Relaxed structures: SrPd2Pt2Ag

In SrPd2Pt2Ag, every Sr atom was replaced by Ca, Ba, La or Eu. Each began in the structure of SrPd2Pt2Ag, and the atoms and the lattice relaxed within its symmetry.

SrPd2Pt2Ag (Imm2), relaxed in PBEsol:
{"group": "Imm2", "cell": {"a": 5.322, "b": 5.355, "c": 7.561}, "sites": [["Ag", "2b", 0, 0.5, 0.2491], ["Pd", "4d", 0, 0.2489, 0.6249], ["Pt", "4c", 0.2496, 0, 0.3755], ["Sr", "2a", 0, 0, 0.0003]]}

SrPd2Pt2Ag (Imm2), relaxed in HSEsol:
{"group": "Imm2", "cell": {"a": 5.292, "b": 5.389, "c": 7.529}, "sites": [["Ag", "2b", 0, 0.5, 0.2461], ["Pd", "4d", 0, 0.249, 0.6255], ["Pt", "4c", 0.2495, 0, 0.3766], ["Sr", "2a", 0, 0, 0.9996]]}

CaPd2Pt2Ag (Imm2), relaxed in r2SCAN:
{"group": "Imm2", "cell": {"a": 5.311, "b": 5.313, "c": 7.532}, "sites": [["Ag", "2b", 0, 0.5, 0.7519], ["Ca", "2a", 0, 0, 0.0013], ["Pd", "4c", 0.2492, 0, 0.6241], ["Pt", "4d", 0, 0.25, 0.3744]]}

CaPd2Pt2Ag (Imm2), relaxed in HSE06:
{"group": "Imm2", "cell": {"a": 5.303, "b": 5.35, "c": 7.522}, "sites": [["Ag", "2b", 0, 0.5, 0.2496], ["Ca", "2a", 0, 0, 0.0007], ["Pd", "4d", 0, 0.2492, 0.6246], ["Pt", "4c", 0.2497, 0, 0.3753]]}

CaPd2Pt2Ag (Imm2), relaxed in HSEsol:
{"group": "Imm2", "cell": {"a": 5.256, "b": 5.282, "c": 7.442}, "sites": [["Ag", "2b", 0, 0.5, 0.2499], ["Ca", "2a", 0, 0, 0.0006], ["Pd", "4d", 0, 0.2492, 0.6245], ["Pt", "4c", 0.2496, 0, 0.3753]]}

BaPd2Pt2Ag (Imm2), relaxed in r2SCAN:
{"group": "Imm2", "cell": {"a": 5.388, "b": 5.563, "c": 7.761}, "sites": [["Ag", "2b", 0, 0.5, 0.2351], ["Ba", "2a", 0, 0, 0.9988], ["Pd", "4d", 0, 0.2484, 0.6289], ["Pt", "4c", 0.249, 0, 0.3792]]}

BaPd2Pt2Ag (Imm2), relaxed in HSE06:
{"group": "Imm2", "cell": {"a": 5.351, "b": 5.639, "c": 7.745}, "sites": [["Ag", "2b", 0, 0.5, 0.2286], ["Ba", "2a", 0, 0, 0.9975], ["Pd", "4d", 0, 0.2484, 0.6308], ["Pt", "4c", 0.2489, 0, 0.3811]]}

BaPd2Pt2Ag (Imm2), relaxed in HSEsol:
{"group": "Imm2", "cell": {"a": 5.308, "b": 5.542, "c": 7.646}, "sites": [["Ag", "2b", 0, 0.5, 0.2329], ["Ba", "2a", 0, 0, 0.9979], ["Pd", "4d", 0, 0.2486, 0.6295], ["Pt", "4c", 0.2491, 0, 0.3801]]}

LaPd2Pt2Ag (Imm2), relaxed in HSE06:
{"group": "Imm2", "cell": {"a": 5.372, "b": 5.405, "c": 7.621}, "sites": [["Ag", "2b", 0, 0.5, 0.2508], ["La", "2a", 0, 0, 0.0015], ["Pd", "4d", 0, 0.2485, 0.6239], ["Pt", "4c", 0.2488, 0, 0.375]]}

LaPd2Pt2Ag (Imm2), relaxed in HSEsol:
{"group": "Imm2", "cell": {"a": 5.326, "b": 5.337, "c": 7.543}, "sites": [["Ag", "2b", 0, 0.5, 0.2509], ["La", "2a", 0, 0, 0.0013], ["Pd", "4d", 0, 0.2485, 0.6238], ["Pt", "4c", 0.2486, 0, 0.375]]}

EuPd2Pt2Ag (Imm2), spin-polarized, relaxed in r2SCAN:
{"group": "Imm2", "cell": {"a": 5.351, "b": 5.351, "c": 7.586}, "sites": [["Ag", "2b", 0, 0.5, 0.7482], ["Eu", "2a", 0, 0, 0.9987], ["Pd", "4d", 0, 0.2488, 0.3759], ["Pt", "4c", 0.2496, 0, 0.6256]]}

EuPd2Pt2Ag (Imm2), spin-polarized, relaxed in HSE06:
{"group": "Imm2", "cell": {"a": 5.333, "b": 5.428, "c": 7.6}, "sites": [["Ag", "2b", 0, 0.5, 0.2472], ["Eu", "2a", 0, 0, 0.0004], ["Pd", "4d", 0, 0.249, 0.6252], ["Pt", "4c", 0.2497, 0, 0.376]]}

EuPd2Pt2Ag (Imm2), spin-polarized, relaxed in HSEsol:
{"group": "Imm2", "cell": {"a": 5.283, "b": 5.352, "c": 7.51}, "sites": [["Ag", "2b", 0, 0.5, 0.2484], ["Eu", "2a", 0, 0, 0.0004], ["Pd", "4d", 0, 0.249, 0.6249], ["Pt", "4c", 0.2497, 0, 0.3757]]}

LaPd2Pt2Ag (Imm2), held on the lattice of SrPd2Pt2Ag, relaxed in PBEsol:
{"group": "Imm2", "cell": {"a": 5.322, "b": 5.356, "c": 7.561}, "sites": [["Ag", "2b", 0, 0.5, 0.2508], ["La", "2a", 0, 0, 0.0013], ["Pd", "4d", 0, 0.2486, 0.624], ["Pt", "4c", 0.249, 0, 0.375]]}

LaPd2Pt2Ag (Imm2), held on the lattice of SrPd2Pt2Ag, relaxed in r2SCAN:
{"group": "Imm2", "cell": {"a": 5.364, "b": 5.409, "c": 7.633}, "sites": [["Ag", "2b", 0, 0.5, 0.2513], ["La", "2a", 0, 0, 0.0016], ["Pd", "4d", 0, 0.2484, 0.6237], ["Pt", "4c", 0.249, 0, 0.3748]]}

LaPd2Pt2Ag (Imm2), held on the lattice of SrPd2Pt2Ag, relaxed in HSE06:
{"group": "Imm2", "cell": {"a": 5.339, "b": 5.475, "c": 7.612}, "sites": [["Ag", "2b", 0, 0.5, 0.2483], ["La", "2a", 0, 0, 0.0014], ["Pd", "4d", 0, 0.2484, 0.6245], ["Pt", "4c", 0.2491, 0, 0.3757]]}

LaPd2Pt2Ag (Imm2), held on the lattice of SrPd2Pt2Ag, relaxed in HSEsol:
{"group": "Imm2", "cell": {"a": 5.292, "b": 5.389, "c": 7.53}, "sites": [["Ag", "2b", 0, 0.5, 0.7512], ["La", "2a", 0, 0, 0.9989], ["Pd", "4d", 0, 0.2483, 0.3756], ["Pt", "4c", 0.2489, 0, 0.6244]]}
